Relaxed structures: YCl

Sheets with different numbers of (0001) layers were taken from layered YCl, stacked as in the bulk. Each sheet stands free in vacuum, and its atoms and in-plane lattice relaxed.

YCl (R-3m), relaxed in r2SCAN+rVV10 (VASP):
{"group": "R-3m", "cell": {"a": 3.735, "c": 27.77}, "sites": [["Cl", "6c", 0, 0, 0.3864], ["Y", "6c", 0, 0, 0.218]]}

YCl (R-3m), relaxed in LDA (CP2K):
{"group": "R-3m", "cell": {"a": 3.614, "c": 27.056}, "sites": [["Cl", "6c", 0, 0, 0.3846], ["Y", "6c", 0, 0, 0.2181]]}

A sheet of YCl (R-3m), 1 layer, relaxed in PBE+D3(BJ) (VASP):
4
Lattice="3.6813 0 0 -1.8407 3.1881 0 0 0 19.3382" pbc="T T F"
Cl 0 2.125 6.484
Y 1.841 1.063 8.255
Y 0 0 11.083
Cl 0 2.125 12.854

A sheet of YCl (R-3m), 1 layer, relaxed in r2SCAN+rVV10 (VASP):
4
Lattice="3.7254 0 0 -1.8627 3.2263 0 0 0 19.3382" pbc="T T F"
Cl 0 2.151 6.5
Y 1.863 1.075 8.242
Y 0 0 11.096
Cl 0 2.151 12.838

A sheet of YCl (R-3m), 1 layer, relaxed in LDA (CP2K):
4
Lattice="3.6065 0 0 -1.8033 3.1233 0 0 0 19.3382" pbc="T T F"
Cl 0 2.082 6.538
Y 1.803 1.041 8.277
Y 0 0 11.061
Cl 0 2.082 12.8

A sheet of YCl (R-3m), 2 layers, relaxed in PBE+D3(BJ) (VASP):
8
Lattice="3.6817 0 0 -1.8409 3.1885 0 0 0 28.6578" pbc="T T F"
Cl 0 2.126 6.469
Y 1.841 1.063 8.238
Y 0 0 11.064
Cl 0 2.126 12.825
Cl 0 0 15.832
Y 0 2.126 17.594
Y 1.841 1.063 20.42
Cl 0 0 22.189

A sheet of YCl (R-3m), 2 layers, relaxed in LDA (CP2K):
8
Lattice="3.6104 0 0 -1.8052 3.1267 0 0 0 28.6578" pbc="T T F"
Cl 0 2.084 6.687
Y 1.805 1.042 8.424
Y 0 0 11.208
Cl 0 2.084 12.939
Cl 0 0 15.719
Y 0 2.084 17.45
Y 1.805 1.042 20.234
Cl 0 0 21.971

A sheet of YCl (R-3m), 3 layers, relaxed in PBE+D3(BJ) (VASP):
12
Lattice="3.682 0 0 -1.841 3.1887 0 0 0 37.9775" pbc="T T F"
Cl 0 2.126 6.458
Y 1.841 1.063 8.228
Y 0 0 11.053
Cl 0 2.126 12.814
Cl 0 0 15.817
Y 0 2.126 17.577
Y 1.841 1.063 20.4
Cl 0 0 22.161
Cl 1.841 1.063 25.163
Y 0 0 26.924
Y 0 2.126 29.75
Cl 1.841 1.063 31.519

A sheet of YCl (R-3m), 3 layers, relaxed in LDA (CP2K):
12
Lattice="3.6115 0 0 -1.8057 3.1276 0 0 0 37.9775" pbc="T T F"
Cl 0 2.085 6.836
Y 1.806 1.043 8.573
Y 0 0 11.356
Cl 0 2.085 13.087
Cl 0 0 15.866
Y 0 2.085 17.597
Y 1.806 1.043 20.381
Cl 0 0 22.111
Cl 1.806 1.043 24.891
Y 0 0 26.622
Y 0 2.085 29.405
Cl 1.806 1.043 31.142
